Relaxed structures: Mn2IrPd

In Mn2IrPd, every Pd atom was replaced by Ni or Cu. Each began in the structure of Mn2IrPd, and the atoms and the lattice relaxed within its symmetry.

Mn2IrCu (C2/m), held on the lattice of Mn2IrPd, spin-polarized, relaxed in PBEsol (VASP):
{"group": "C2/m", "cell": {"a": 8.592, "b": 2.767, "c": 4.614, "beta": 101.14}, "sites": [["Cu", "2d", 0, 0.5, 0.5], ["Ir", "2a", 0, 0, 0], ["Mn", "4i", 0.2482, 0.5, 0.249]]}
